Relaxed structures: C5H4Br2OS2

Hydrostatic pressure was applied to C5H4Br2OS2. The atoms and the lattice relaxed at each pressure.

C5H4Br2OS2 (C2/c), relaxed in r2SCAN+D3(BJ):
{"group": "C2/c", "cell": {"a": 14.875, "b": 7.856, "c": 7.378, "beta": 105.39}, "sites": [["Br", "8f", 0.1929, 0.3715, 0.7563], ["C", "4e", 0, 0.1606, 0.25], ["C", "8f", 0.0434, 0.1618, 0.8101], ["C", "8f", 0.0965, 0.315, 0.8895], ["H", "8f", 0.0539, 0.4285, 0.8758], ["H", "8f", 0.1367, 0.298, 0.0343], ["O", "4e", 0, 0.3147, 0.25], ["S", "8f", 0.0946, 0.035, 0.3773]]}

C5H4Br2OS2 (C2/c), relaxed in rVV10:
{"group": "C2/c", "cell": {"a": 14.744, "b": 7.859, "c": 7.372, "beta": 105.54}, "sites": [["Br", "8f", 0.1966, 0.3719, 0.7508], ["C", "4e", 0, 0.1627, 0.25], ["C", "8f", 0.0441, 0.1624, 0.8107], ["C", "8f", 0.0981, 0.3162, 0.8891], ["H", "8f", 0.0557, 0.4315, 0.8744], ["H", "8f", 0.1404, 0.3003, 0.0344], ["O", "4e", 0, 0.3182, 0.25], ["S", "8f", 0.0965, 0.0361, 0.3798]]}

C5H4Br2OS2 (C2/c), relaxed in HSE06+D3(BJ):
{"group": "C2/c", "cell": {"a": 14.867, "b": 7.822, "c": 7.412, "beta": 105.35}, "sites": [["Br", "8f", 0.1942, 0.3675, 0.7552], ["C", "4e", 0, 0.1589, 0.25], ["C", "8f", 0.0434, 0.1636, 0.8081], ["C", "8f", 0.0979, 0.3169, 0.885], ["H", "8f", 0.0557, 0.4316, 0.8701], ["H", "8f", 0.1367, 0.3006, 0.0302], ["O", "4e", 0, 0.313, 0.25], ["S", "8f", 0.0943, 0.034, 0.3747]]}

C5H4Br2OS2 (C2/c), at 1 GPa, relaxed in r2SCAN+D3(BJ):
{"group": "C2/c", "cell": {"a": 14.604, "b": 7.772, "c": 7.103, "beta": 105.35}, "sites": [["Br", "8f", 0.1944, 0.3733, 0.7524], ["C", "4e", 0, 0.1656, 0.25], ["C", "8f", 0.0442, 0.1593, 0.8119], ["C", "8f", 0.0978, 0.3143, 0.8936], ["H", "8f", 0.054, 0.4283, 0.8809], ["H", "8f", 0.1396, 0.297, 0.0431], ["O", "4e", 0, 0.3215, 0.25], ["S", "8f", 0.0966, 0.0393, 0.3804]]}

C5H4Br2OS2 (C2/c), at 1 GPa, relaxed in rVV10:
{"group": "C2/c", "cell": {"a": 14.547, "b": 7.79, "c": 7.124, "beta": 105.5}, "sites": [["Br", "8f", 0.1974, 0.373, 0.7469], ["C", "4e", 0, 0.1671, 0.25], ["C", "8f", 0.0448, 0.16, 0.8123], ["C", "8f", 0.099, 0.3152, 0.8928], ["H", "8f", 0.0557, 0.431, 0.8787], ["H", "8f", 0.1426, 0.2993, 0.0423], ["O", "4e", 0, 0.324, 0.25], ["S", "8f", 0.0981, 0.0398, 0.3828]]}

C5H4Br2OS2 (C2/c), at 1 GPa, relaxed in HSE06+D3(BJ):
{"group": "C2/c", "cell": {"a": 14.593, "b": 7.738, "c": 7.107, "beta": 105.13}, "sites": [["Br", "8f", 0.1964, 0.3692, 0.7504], ["C", "4e", 0, 0.1622, 0.25], ["C", "8f", 0.0443, 0.1628, 0.8097], ["C", "8f", 0.0994, 0.3178, 0.8885], ["H", "8f", 0.0563, 0.4335, 0.8737], ["H", "8f", 0.1395, 0.3017, 0.039], ["O", "4e", 0, 0.3181, 0.25], ["S", "8f", 0.0963, 0.0365, 0.3777]]}

C5H4Br2OS2 (C2/c), at 2 GPa, relaxed in r2SCAN+D3(BJ):
{"group": "C2/c", "cell": {"a": 14.437, "b": 7.714, "c": 6.915, "beta": 105.34}, "sites": [["Br", "8f", 0.1956, 0.374, 0.7494], ["C", "4e", 0, 0.1683, 0.25], ["C", "8f", 0.0448, 0.1582, 0.8132], ["C", "8f", 0.0987, 0.3144, 0.8961], ["H", "8f", 0.0543, 0.4291, 0.8834], ["H", "8f", 0.1415, 0.2974, 0.0492], ["O", "4e", 0, 0.3253, 0.25], ["S", "8f", 0.098, 0.0414, 0.3824]]}

C5H4Br2OS2 (C2/c), at 2 GPa, relaxed in rVV10:
{"group": "C2/c", "cell": {"a": 14.395, "b": 7.734, "c": 6.962, "beta": 105.5}, "sites": [["Br", "8f", 0.1979, 0.3745, 0.7453], ["C", "4e", 0, 0.1701, 0.25], ["C", "8f", 0.0452, 0.1583, 0.8137], ["C", "8f", 0.0995, 0.3149, 0.8957], ["H", "8f", 0.0553, 0.4309, 0.8822], ["H", "8f", 0.144, 0.2988, 0.0482], ["O", "4e", 0, 0.3282, 0.25], ["S", "8f", 0.0993, 0.0425, 0.385]]}

C5H4Br2OS2 (C2/c), at 2 GPa, relaxed in HSE06+D3(BJ):
{"group": "C2/c", "cell": {"a": 14.42, "b": 7.678, "c": 6.913, "beta": 105.12}, "sites": [["Br", "8f", 0.1976, 0.3703, 0.7485], ["C", "4e", 0, 0.1652, 0.25], ["C", "8f", 0.0448, 0.1615, 0.8112], ["C", "8f", 0.1001, 0.318, 0.8915], ["H", "8f", 0.0564, 0.4341, 0.8768], ["H", "8f", 0.1411, 0.3018, 0.0458], ["O", "4e", 0, 0.3223, 0.25], ["S", "8f", 0.0976, 0.039, 0.3802]]}

C5H4Br2OS2 (C2/c), at 3 GPa, relaxed in r2SCAN+D3(BJ):
{"group": "C2/c", "cell": {"a": 14.305, "b": 7.667, "c": 6.781, "beta": 105.43}, "sites": [["Br", "8f", 0.1963, 0.3748, 0.748], ["C", "4e", 0, 0.1707, 0.25], ["C", "8f", 0.0452, 0.1569, 0.8143], ["C", "8f", 0.0992, 0.3143, 0.8985], ["H", "8f", 0.0542, 0.4292, 0.8858], ["H", "8f", 0.1428, 0.2974, 0.0543], ["O", "4e", 0, 0.3288, 0.25], ["S", "8f", 0.0992, 0.0436, 0.3842]]}

C5H4Br2OS2 (C2/c), at 3 GPa, relaxed in rVV10:
{"group": "C2/c", "cell": {"a": 14.286, "b": 7.695, "c": 6.826, "beta": 105.63}, "sites": [["Br", "8f", 0.1981, 0.3749, 0.7432], ["C", "4e", 0, 0.1725, 0.25], ["C", "8f", 0.0456, 0.1569, 0.8148], ["C", "8f", 0.1, 0.3144, 0.898], ["H", "8f", 0.0553, 0.4305, 0.8847], ["H", "8f", 0.1454, 0.2984, 0.0531], ["O", "4e", 0, 0.3314, 0.25], ["S", "8f", 0.1003, 0.0446, 0.3868]]}

C5H4Br2OS2 (C2/c), at 3 GPa, relaxed in HSE06+D3(BJ):
{"group": "C2/c", "cell": {"a": 14.285, "b": 7.628, "c": 6.767, "beta": 105.07}, "sites": [["Br", "8f", 0.1986, 0.3713, 0.7469], ["C", "4e", 0, 0.1671, 0.25], ["C", "8f", 0.0452, 0.1609, 0.8123], ["C", "8f", 0.1007, 0.3184, 0.8938], ["H", "8f", 0.0564, 0.435, 0.879], ["H", "8f", 0.1423, 0.3024, 0.0511], ["O", "4e", 0, 0.3252, 0.25], ["S", "8f", 0.0986, 0.0405, 0.3821]]}

C5H4Br2OS2 (C2/c), at 4 GPa, relaxed in r2SCAN+D3(BJ):
{"group": "C2/c", "cell": {"a": 14.193, "b": 7.628, "c": 6.674, "beta": 105.51}, "sites": [["Br", "8f", 0.1967, 0.3756, 0.7467], ["C", "4e", 0, 0.1729, 0.25], ["C", "8f", 0.0456, 0.1557, 0.8154], ["C", "8f", 0.0996, 0.314, 0.9005], ["H", "8f", 0.054, 0.429, 0.8881], ["H", "8f", 0.144, 0.2972, 0.0586], ["O", "4e", 0, 0.3317, 0.25], ["S", "8f", 0.1002, 0.0454, 0.3858]]}

C5H4Br2OS2 (C2/c), at 4 GPa, relaxed in rVV10:
{"group": "C2/c", "cell": {"a": 14.19, "b": 7.662, "c": 6.718, "beta": 105.8}, "sites": [["Br", "8f", 0.198, 0.3757, 0.7415], ["C", "4e", 0, 0.1745, 0.25], ["C", "8f", 0.046, 0.1555, 0.8158], ["C", "8f", 0.1004, 0.3138, 0.9], ["H", "8f", 0.055, 0.4299, 0.8871], ["H", "8f", 0.1467, 0.298, 0.0574], ["O", "4e", 0, 0.3341, 0.25], ["S", "8f", 0.1013, 0.0465, 0.3883]]}

C5H4Br2OS2 (C2/c), at 4 GPa, relaxed in HSE06+D3(BJ):
{"group": "C2/c", "cell": {"a": 14.183, "b": 7.592, "c": 6.645, "beta": 105.27}, "sites": [["Br", "8f", 0.1987, 0.3722, 0.7455], ["C", "4e", 0, 0.1697, 0.25], ["C", "8f", 0.0456, 0.1592, 0.8134], ["C", "8f", 0.1011, 0.3176, 0.8963], ["H", "8f", 0.0562, 0.4342, 0.8818], ["H", "8f", 0.1436, 0.3015, 0.0562], ["O", "4e", 0, 0.3286, 0.25], ["S", "8f", 0.0997, 0.0428, 0.3837]]}
